Crystal record: PdAgGa2 (P3m1)

This crystal was built from PdAgIn2 (P3m1; itself made from In by substitution) by replacing In by Ga.

We optimised the atoms and lattice with plane-wave r2SCAN, keeping the symmetry. For comparison we relaxed it with PBEsol.

Computing times, on virtual CPUs of a shared Intel Xeon (Granite Rapids) server
Method | k-points | One run
r2SCAN | 13×13×4 | 68 s on 1 CPU
PBEsol | 13×13×4 | 32 s on 1 CPU
r2SCAN (second run) | 13×13×4 | 37 s on 1 CPU
One run is the wall time to compute the 4-atom cell from scratch, at fixed geometry with those k-points, plus any analysis of its bands, orbitals and charges, which differs between methods.

The plasma energy is the unscreened one, from the bands' slopes on the Fermi surface, which was sampled on a fine grid of its own, and not on the k-mesh. It is not the plasmon's energy, which is shifted by transitions between bands. Among metals that have been measured, Drude fits to optical data mostly come within 10% of such values for simple and noble metals. They are up to about 40% lower for transition metals and their compounds, and lower still for strongly correlated ones. The mean over directions is a root mean square. The product ρλ of resistivity and mean free path follows from the Fermi surface alone, which was sampled on a fine grid of its own, and not on the k-mesh. It assumes one mean free path λ for all electrons, and gives neither ρ nor λ by itself. The smaller it is, the less resistivity a thin film's or wire's surfaces add. As a guide to real films it is rough: among metals that have been measured, fits to resistivity against thickness match it for some, and are larger for most, at times tenfold. The mean over directions is a harmonic one.

The crystal is trigonal (P3m1). Its primitive cell in extended XYZ format, in Å:
4
Lattice="2.9764 0 0 -1.4882 2.5776 0 0 0 8.5763" pbc="T T T"
Pd 0 0 4.451
Ag 0 1.718 2.159
Ga 0 0 8.543
Ga 1.488 0.859 6.289

Property | Method and value
Formation energy (eV/atom) | r2SCAN gives −0.136, PBEsol gives −0.185
Volume per atom (Å³) | r2SCAN gives 16.45, PBEsol gives 16.07
Drude plasma energy (mean over directions), in eV | r2SCAN gives 7.66, PBEsol gives 7.33
Resistivity times mean free path, ρλ (mean over directions), in 10⁻¹⁶ Ω m² | r2SCAN gives 9.2, PBEsol gives 9.5

It has no band gap in r2SCAN, and the states at the Fermi level are mainly Ga p and Pd d.

At 0 K, the machine-learned potential PET-OMAD-S finds almost no stiffness against one strain.